Triclinic Li7In from first principles

This crystal was derived from Ag7Al (P-1) by replacing Ag by Li, then replacing Al by In.

Structure relaxed by r2SCAN in our DFT code. Relaxed separately: the hybrid HSE06 (our DFT code), PBEsol (our DFT code) and the hybrid HISS (our DFT code).

Computing times, on virtual CPUs of a shared AMD EPYC server
Method | k-points | One run
r2SCAN (our DFT code) | 8×8×7 | 1.7 min on 1 CPU
r2SCAN (GPAW) | 8×8×7 | not given
PBEsol (our DFT code) | 8×8×7 | 66 s on 1 CPU
r2SCAN (our DFT code, second run) | 8×8×7 | 59 s on 1 CPU
HISS (our DFT code) | 7×7×6 | 56 s on 4 CPUs
HSE06 (our DFT code) | 7×7×6 | 60 s on 4 CPUs
One run is the wall time to compute the 8-atom cell from scratch, at fixed geometry with those k-points, plus any analysis of its bands, orbitals and charges, which differs between methods.

HSE06 tends to make a metal's bands too wide and its moments too large, so a GGA is often nearer to measurement. HISS tends to make a metal's bands too wide and its moments too large, so a GGA is often nearer to measurement. HISS is a doubly range-separated hybrid on PBE, with exact exchange only at middle range. The density of states is a broadened average over interpolated bands, and can be 20% or more from the value at the Fermi level itself.

Formation energy (eV/atom): r2SCAN gives −0.158, HSE06 gives −0.150, PBEsol gives −0.142
Volume per atom (Å³): r2SCAN gives 19.34, HSE06 gives 19.18, PBEsol gives 18.71, HISS gives 19.51
Bulk modulus (GPa): r2SCAN gives 19, HSE06 gives 19, PBEsol gives 19, HISS gives 18
Density of states at E_F (states/eV per atom): r2SCAN gives 0.36, HSE06 gives 0.29, PBEsol gives 0.39, HISS gives 0.28
Shear modulus (GPa): r2SCAN gives 10, HSE06 gives 9, PBEsol gives 10, HISS gives 9
Debye temperature from elasticity (K): r2SCAN gives 290, HSE06 gives 283, PBEsol gives 292, HISS gives 282
Highest phonon at Γ (cm⁻¹): HSE06 gives 348, PBEsol gives 350, HISS gives 351

It has no band gap in r2SCAN. It has none in HISS or HSE06 either. mBEEF in the program VASP has no result, as its relaxation didn't settle in 14 steps. The machine-learned potential MACE-MPA-0 has no result, as it relaxes the parent to another structure.

At 0 K, PBEsol finds no imaginary vibration at the zone centre.

The crystal is triclinic, P-1 (No. 2), with a = 5.184 Å, b = 5.249 Å, c = 5.991 Å, α = 90.3°, β = 105.7°, γ = 99.2°. Its sites are In 1b (0, 0, 1/2); Li 1a (0, 0, 0), 2i (0.007, 0.507, 0.738), 2i (0.514, 0.754, 0.139), 2i (0.501, 0.237, 0.382).